Orthorhombic TiZnNi6 from first principles

TiZnNi6 was modelled from TiNi3 (I4/mmm) by replacing 50% of the Ti by Zr in an ordered pattern, then replacing Zr by Zn.

Method
The DFT code relaxed the cell in r2SCAN, with the DFT code's soft PAW datasets, plane waves to 500 eV, Gaussian smearing of 0.1 eV. A copy was also relaxed with the hybrid HISS, PBEsol and the machine-learned potential SevenNet-0.

Computing times, on virtual CPUs of a shared Intel Xeon server
Method | k-points | One run
r2SCAN | 9×9×7 | 2.3 min on 1 CPU
PBEsol | 9×9×7 | 88 s on 1 CPU
r2SCAN+rVV10 | 9×9×7 | 95 s on 1 CPU
HISS | 7×7×6 | 1.9 min on 4 CPUs
SevenNet-0 | n/a | under 1 s on 1 CPU
One run is the wall time to compute the 8-atom cell from scratch, at fixed geometry with those k-points, plus any analysis of its bands, orbitals and charges, which differs between methods.

The properties listed below are for a state with no moment on Ni. HISS tends to make a metal's bands too wide and its moments too large, so a GGA is often nearer to measurement. HISS is a doubly range-separated hybrid on PBE, with exact exchange only at middle range. The density of states is a broadened average over interpolated bands, and can be 20% or more from the value at the Fermi level itself.

Structure
data_TiZnNi6
_symmetry_space_group_name_H-M 'Cmmm'
_symmetry_Int_Tables_number 65
_cell_length_a 5.088
_cell_length_b 6.957
_cell_length_c 5.076
_cell_angle_alpha 90
_cell_angle_beta 90
_cell_angle_gamma 90
loop_
_atom_site_label
_atom_site_fract_x
_atom_site_fract_y
_atom_site_fract_z
Zn1 0 0 0
Ti1 0 0.5 0.5
Ni1 0 0.5 0
Ni2 0 0 0.5
Ni3 0.25 0.25 0.247

Properties
Property | r2SCAN | HISS | PBEsol | SevenNet-0
Formation energy (eV/atom) | −0.205 | n/a | −0.255 | −0.314
Volume per atom (Å³) | 11.23 | 11.15 | 11.13 | 11.53
Bulk modulus (GPa) | n/a | n/a | 205 | 200
Density of states at E_F (states/eV per atom) | 1.22 | 0.38 | 1.23 | n/a
Shear modulus (GPa) | n/a | n/a | 79 | 67
Debye temperature from elasticity (K) | n/a | n/a | 452 | 418
Highest phonon at Γ (cm⁻¹) | 283 | n/a | 285 | 283

It has no band gap in r2SCAN, and the states at the Fermi level are mainly Ni d. It has none in HISS either.

Stability
At 0 K, r2SCAN finds no imaginary vibration at the zone centre.